Relaxed structures: ZrPd6Zn

One point defect at a time was put into ZrPd6Zn: Pd-on-Zn antisite; Zn-on-Pd antisite (site 2 of 2); O interstitial. The perfect cell has 32 atoms. Its lattice was held, and the atoms relaxed.

ZrPd6Zn (P4/mmm), relaxed in r2SCAN+rVV10:
{"group": "P4/mmm", "cell": {"a": 5.586, "c": 3.875}, "sites": [["Pd", "2f", 0, 0.5, 0], ["Pd", "4k", 0.2542, 0.2542, 0.5], ["Zn", "1c", 0.5, 0.5, 0], ["Zr", "1a", 0, 0, 0]]}

A neutral Pd-on-Zn antisite in ZrPd6Zn (P4/mmm), 32-atom cell, relaxed in r2SCAN:
{"group": "I4/mmm", "cell": {"a": 7.935, "c": 15.565}, "sites": [["Pd", "2b", 0, 0, 0.5], ["Pd", "8f", 0.25, 0.25, 0.25], ["Pd", "8h", 0.2494, 0.2494, 0], ["Pd", "16n", 0, 0.2459, 0.1252], ["Pd", "16n", 0, 0.2477, 0.3736], ["Zn", "2a", 0, 0, 0], ["Zn", "4e", 0, 0, 0.2499], ["Zr", "4c", 0, 0.5, 0], ["Zr", "4d", 0, 0.5, 0.25]]}

A neutral Pd-on-Zn antisite in ZrPd6Zn (P4/mmm), 32-atom cell, relaxed in PBEsol:
{"group": "I4/mmm", "cell": {"a": 7.865, "c": 15.483}, "sites": [["Pd", "2b", 0, 0, 0.5], ["Pd", "8f", 0.25, 0.25, 0.25], ["Pd", "8h", 0.2498, 0.2498, 0], ["Pd", "16n", 0, 0.2463, 0.1251], ["Pd", "16n", 0, 0.2474, 0.3738], ["Zn", "2a", 0, 0, 0], ["Zn", "4e", 0, 0, 0.2498], ["Zr", "4c", 0, 0.5, 0], ["Zr", "4d", 0, 0.5, 0.25]]}

A neutral Pd-on-Zn antisite in ZrPd6Zn (P4/mmm), 32-atom cell, relaxed in r2SCAN+rVV10:
{"group": "I4/mmm", "cell": {"a": 7.9, "c": 15.5}, "sites": [["Pd", "2b", 0, 0, 0.5], ["Pd", "8f", 0.25, 0.25, 0.25], ["Pd", "8h", 0.2494, 0.2494, 0], ["Pd", "16n", 0, 0.2457, 0.1252], ["Pd", "16n", 0, 0.2474, 0.3736], ["Zn", "2a", 0, 0, 0], ["Zn", "4e", 0, 0, 0.2499], ["Zr", "4c", 0, 0.5, 0], ["Zr", "4d", 0, 0.5, 0.25]]}

A neutral Zn-on-Pd antisite (site 2 of 2) in ZrPd6Zn (P4/mmm), 32-atom cell, relaxed in r2SCAN:
{"group": "Imm2", "cell": {"a": 7.935, "b": 15.565, "c": 7.935}, "sites": [["Pd", "2a", 0, 0, 0.2527], ["Pd", "2b", 0, 0.5, 0.255], ["Pd", "2b", 0, 0.5, 0.7447], ["Pd", "4c", 0.2413, 0, 0.5002], ["Pd", "4c", 0.2444, 0, 0.9979], ["Pd", "4d", 0, 0.2518, 0.7488], ["Pd", "4d", 0, 0.2553, 0.2544], ["Pd", "8e", 0.2372, 0.1228, 0.7495], ["Pd", "8e", 0.2459, 0.2502, 0.5012], ["Pd", "8e", 0.2493, 0.1251, 0.2509], ["Zn", "2a", 0, 0, 0.7345], ["Zn", "4d", 0, 0.1285, 0.4907], ["Zn", "4d", 0, 0.3765, 0.5016], ["Zr", "4d", 0, 0.1297, 0.009], ["Zr", "4d", 0, 0.3759, 0.0006]]}

A neutral Zn-on-Pd antisite (site 2 of 2) in ZrPd6Zn (P4/mmm), 32-atom cell, relaxed in PBEsol:
{"group": "Imm2", "cell": {"a": 7.865, "b": 15.483, "c": 7.865}, "sites": [["Pd", "2a", 0, 0, 0.2523], ["Pd", "2b", 0, 0.5, 0.2546], ["Pd", "2b", 0, 0.5, 0.7453], ["Pd", "4c", 0.2417, 0, 0.5005], ["Pd", "4c", 0.2449, 0, 0.9979], ["Pd", "4d", 0, 0.2515, 0.7489], ["Pd", "4d", 0, 0.254, 0.2537], ["Pd", "8e", 0.2393, 0.1231, 0.7498], ["Pd", "8e", 0.2461, 0.2501, 0.5011], ["Pd", "8e", 0.2498, 0.1249, 0.2508], ["Zn", "2a", 0, 0, 0.7356], ["Zn", "4d", 0, 0.1281, 0.492], ["Zn", "4d", 0, 0.3763, 0.5008], ["Zr", "4d", 0, 0.1292, 0.0081], ["Zr", "4d", 0, 0.3759, 0.0009]]}

A neutral Zn-on-Pd antisite (site 2 of 2) in ZrPd6Zn (P4/mmm), 32-atom cell, relaxed in r2SCAN+rVV10:
{"group": "Imm2", "cell": {"a": 7.9, "b": 15.5, "c": 7.9}, "sites": [["Pd", "2a", 0, 0, 0.2528], ["Pd", "2b", 0, 0.5, 0.2552], ["Pd", "2b", 0, 0.5, 0.7445], ["Pd", "4c", 0.241, 0, 0.5003], ["Pd", "4c", 0.2449, 0, 0.9979], ["Pd", "4d", 0, 0.2517, 0.7484], ["Pd", "4d", 0, 0.255, 0.2545], ["Pd", "8e", 0.2377, 0.1229, 0.7496], ["Pd", "8e", 0.2457, 0.2501, 0.5012], ["Pd", "8e", 0.2494, 0.1251, 0.2509], ["Zn", "2a", 0, 0, 0.7346], ["Zn", "4d", 0, 0.1283, 0.4914], ["Zn", "4d", 0, 0.3764, 0.5013], ["Zr", "4d", 0, 0.1295, 0.0086], ["Zr", "4d", 0, 0.3759, 0.0007]]}

A neutral O interstitial in ZrPd6Zn (P4/mmm), 32-atom cell, relaxed in r2SCAN:
{"group": "I4/mmm", "cell": {"a": 7.935, "c": 15.565}, "sites": [["O", "2a", 0, 0, 0], ["Pd", "8i", 0, 0.2795, 0], ["Pd", "8j", 0, 0.2447, 0.5], ["Pd", "16m", 0.2498, 0.2498, 0.1257], ["Pd", "16n", 0, 0.2549, 0.2503], ["Zn", "8g", 0, 0.5, 0.1265], ["Zr", "4e", 0, 0, 0.1329], ["Zr", "4e", 0, 0, 0.3737]]}

A neutral O interstitial in ZrPd6Zn (P4/mmm), 32-atom cell, relaxed in PBEsol:
{"group": "I4/mmm", "cell": {"a": 7.865, "c": 15.483}, "sites": [["O", "2a", 0, 0, 0], ["Pd", "8i", 0, 0.2764, 0], ["Pd", "8j", 0, 0.2455, 0.5], ["Pd", "16m", 0.25, 0.25, 0.3744], ["Pd", "16n", 0, 0.2547, 0.2504], ["Zn", "8g", 0, 0.5, 0.1265], ["Zr", "4e", 0, 0, 0.1334], ["Zr", "4e", 0, 0, 0.3738]]}

A neutral O interstitial in ZrPd6Zn (P4/mmm), 32-atom cell, relaxed in r2SCAN+rVV10:
{"group": "I4/mmm", "cell": {"a": 7.9, "c": 15.5}, "sites": [["O", "2a", 0, 0, 0], ["Pd", "8i", 0, 0.2788, 0], ["Pd", "8j", 0, 0.2452, 0.5], ["Pd", "16m", 0.2497, 0.2497, 0.1256], ["Pd", "16n", 0, 0.2552, 0.2505], ["Zn", "8g", 0, 0.5, 0.1265], ["Zr", "4e", 0, 0, 0.1333], ["Zr", "4e", 0, 0, 0.3738]]}
